Pb4HgSTe4 (R-3m)

This crystal was built from Pb4CdSTe4 (R-3m; itself made from PbTe by substitution) by replacing Cd by Hg.

Structure relaxed by PBEsol in a DFT program. Also run on that structure: the hybrid HSE06. Relaxed separately: the machine-learned potential PET-OMat-S and r2SCAN.

Computing times, on virtual CPUs of a shared AMD EPYC server
Method | k-points | One run
PBEsol | 7×7×7 | 70 s on 1 CPU
r2SCAN | 7×7×7 | 2.1 min on 1 CPU
HSE06 | 4×4×4 | 58 s on 4 CPUs
PET-OMat-S | n/a | under 1 s on 1 CPU
One run is the wall time to compute the 10-atom cell from scratch, at fixed geometry with those k-points, plus any analysis of its bands, orbitals and charges, which differs between methods.

A machine-learned potential finds that this structure, once disturbed, distorts and gains at least 15 meV per atom. Spin-orbit coupling is left out of the properties listed below, though the crystal holds Hg, Pb and Te. The formation energy's elemental references include the S8 molecule.

data_Pb4HgSTe4
_symmetry_space_group_name_H-M 'R-3m'
_symmetry_Int_Tables_number 166
_cell_length_a 4.426
_cell_length_b 4.426
_cell_length_c 53.865
_cell_angle_alpha 90
_cell_angle_beta 90
_cell_angle_gamma 120
loop_
_atom_site_label
_atom_site_fract_x
_atom_site_fract_y
_atom_site_fract_z
S1 0 0 0.5
Hg1 0 0 0
Te1 0 0 0.3028
Te2 0 0 0.1021
Pb1 0 0 0.3997
Pb2 0 0 0.1955

Hg has 6 Te at 3.04 Å.

At 0 K, PBEsol finds it unstable against strain.

Property | Method and value
Band gap (eV) | PBEsol gives 0.09, HSE06 gives 0.41, r2SCAN gives 0.31
Formation energy (eV/atom) | PBEsol gives −0.318, PET-OMat-S gives −0.336, r2SCAN gives −0.423
Volume per atom (Å³) | PBEsol gives 30.45, PET-OMat-S gives 32.36, r2SCAN gives 31.76
Harmonic-mean electron mass (m_e) | r2SCAN gives 0.177
Harmonic-mean hole mass (m_e) | r2SCAN gives 0.64
Highest TO phonon at Γ (cm⁻¹) | PBEsol gives 181, PET-OMat-S gives 170